Relaxed structures: CrPt6In

In CrPt6In, one Cr atom in 4 was replaced by Mn, Cu or Nb. All runs used one cell of 32 atoms, in which the atoms and the lattice relaxed.

CrPt6In (P4/mmm), spin-polarized, relaxed in r2SCAN:
{"group": "P4/mmm", "cell": {"a": 3.957, "c": 7.916}, "sites": [["Cr", "1a", 0, 0, 0], ["In", "1b", 0, 0, 0.5], ["Pt", "1c", 0.5, 0.5, 0], ["Pt", "1d", 0.5, 0.5, 0.5], ["Pt", "4i", 0, 0.5, 0.2393]]}

Mn substituting for Cr in CrPt6In (P4/mmm), 1 in 4, spin-polarized, relaxed in r2SCAN:
{"group": "I4/mmm", "cell": {"a": 7.916, "c": 15.84}, "sites": [["Cr", "2b", 0, 0, 0.5], ["Cr", "4c", 0, 0.5, 0], ["In", "4d", 0, 0.5, 0.25], ["In", "4e", 0, 0, 0.2494], ["Mn", "2a", 0, 0, 0], ["Pt", "8f", 0.25, 0.25, 0.25], ["Pt", "8h", 0.2493, 0.2493, 0.5], ["Pt", "16n", 0, 0.2496, 0.3799], ["Pt", "16n", 0, 0.2517, 0.12]]}

Mn substituting for Cr in CrPt6In (P4/mmm), 1 in 4, spin-polarized, relaxed in PBEsol:
{"group": "I4/mmm", "cell": {"a": 7.855, "c": 15.742}, "sites": [["Cr", "2b", 0, 0, 0.5], ["Cr", "4c", 0, 0.5, 0], ["In", "4d", 0, 0.5, 0.25], ["In", "4e", 0, 0, 0.2493], ["Mn", "2a", 0, 0, 0], ["Pt", "8f", 0.25, 0.25, 0.25], ["Pt", "8h", 0.2495, 0.2495, 0.5], ["Pt", "16n", 0, 0.2494, 0.3813], ["Pt", "16n", 0, 0.2521, 0.1192]]}

Mn substituting for Cr in CrPt6In (P4/mmm), 1 in 4, spin-polarized, relaxed in HSE06 (doubtful):
{"group": "I4/mmm", "cell": {"a": 7.92, "c": 15.813}, "sites": [["Cr", "2b", 0, 0, 0.5], ["Cr", "4c", 0, 0.5, 0], ["In", "4d", 0, 0.5, 0.25], ["In", "4e", 0, 0, 0.2492], ["Mn", "2a", 0, 0, 0], ["Pt", "8f", 0.25, 0.25, 0.25], ["Pt", "8h", 0.2498, 0.2498, 0], ["Pt", "16n", 0, 0.2472, 0.3792], ["Pt", "16n", 0, 0.253, 0.1206]]}

Cu substituting for Cr in CrPt6In (P4/mmm), 1 in 4, spin-polarized, relaxed in r2SCAN:
{"group": "I4/mmm", "cell": {"a": 7.904, "c": 15.821}, "sites": [["Cr", "2b", 0, 0, 0.5], ["Cr", "4c", 0, 0.5, 0], ["Cu", "2a", 0, 0, 0], ["In", "4d", 0, 0.5, 0.25], ["In", "4e", 0, 0, 0.2492], ["Pt", "8f", 0.25, 0.25, 0.25], ["Pt", "8h", 0.2478, 0.2478, 0.5], ["Pt", "16n", 0, 0.2504, 0.1188], ["Pt", "16n", 0, 0.2506, 0.3793]]}

Cu substituting for Cr in CrPt6In (P4/mmm), 1 in 4, spin-polarized, relaxed in PBEsol:
{"group": "I4/mmm", "cell": {"a": 7.843, "c": 15.73}, "sites": [["Cr", "2b", 0, 0, 0.5], ["Cr", "4c", 0, 0.5, 0], ["Cu", "2a", 0, 0, 0], ["In", "4d", 0, 0.5, 0.25], ["In", "4e", 0, 0, 0.2489], ["Pt", "8f", 0.25, 0.25, 0.25], ["Pt", "8h", 0.2483, 0.2483, 0.5], ["Pt", "16n", 0, 0.2499, 0.3811], ["Pt", "16n", 0, 0.252, 0.1185]]}

Cu substituting for Cr in CrPt6In (P4/mmm), 1 in 4, spin-polarized, relaxed in HSE06 (doubtful):
{"group": "I4/mmm", "cell": {"a": 7.893, "c": 15.839}, "sites": [["Cr", "2b", 0, 0, 0.5], ["Cr", "4c", 0, 0.5, 0], ["Cu", "2a", 0, 0, 0], ["In", "4d", 0, 0.5, 0.25], ["In", "4e", 0, 0, 0.249], ["Pt", "8f", 0.25, 0.25, 0.25], ["Pt", "8h", 0.2477, 0.2477, 0.5], ["Pt", "16n", 0, 0.2502, 0.3777], ["Pt", "16n", 0, 0.2503, 0.1189]]}

Nb substituting for Cr in CrPt6In (P4/mmm), 1 in 4, spin-polarized, relaxed in r2SCAN:
{"group": "I4/mmm", "cell": {"a": 7.937, "c": 15.866}, "sites": [["Cr", "2b", 0, 0, 0.5], ["Cr", "4c", 0, 0.5, 0], ["In", "4d", 0, 0.5, 0.25], ["In", "4e", 0, 0, 0.2522], ["Nb", "2a", 0, 0, 0], ["Pt", "8f", 0.25, 0.25, 0.25], ["Pt", "8h", 0.2467, 0.2467, 0], ["Pt", "16n", 0, 0.249, 0.1217], ["Pt", "16n", 0, 0.2503, 0.3817]]}

Nb substituting for Cr in CrPt6In (P4/mmm), 1 in 4, spin-polarized, relaxed in PBEsol:
{"group": "I4/mmm", "cell": {"a": 7.879, "c": 15.774}, "sites": [["Cr", "2b", 0, 0, 0.5], ["Cr", "4c", 0, 0.5, 0], ["In", "4d", 0, 0.5, 0.25], ["In", "4e", 0, 0, 0.251], ["Nb", "2a", 0, 0, 0], ["Pt", "8f", 0.25, 0.25, 0.25], ["Pt", "8h", 0.2479, 0.2479, 0], ["Pt", "16n", 0, 0.249, 0.3824], ["Pt", "16n", 0, 0.2514, 0.1202]]}

Nb substituting for Cr in CrPt6In (P4/mmm), 1 in 4, spin-polarized, relaxed in HSE06 (doubtful):
{"group": "I4/mmm", "cell": {"a": 7.922, "c": 15.857}, "sites": [["Cr", "2b", 0, 0, 0.5], ["Cr", "4c", 0, 0.5, 0], ["In", "4d", 0, 0.5, 0.25], ["In", "4e", 0, 0, 0.252], ["Nb", "2a", 0, 0, 0], ["Pt", "8f", 0.25, 0.25, 0.25], ["Pt", "8h", 0.2461, 0.2461, 0], ["Pt", "16n", 0, 0.248, 0.1221], ["Pt", "16n", 0, 0.2493, 0.3815]]}
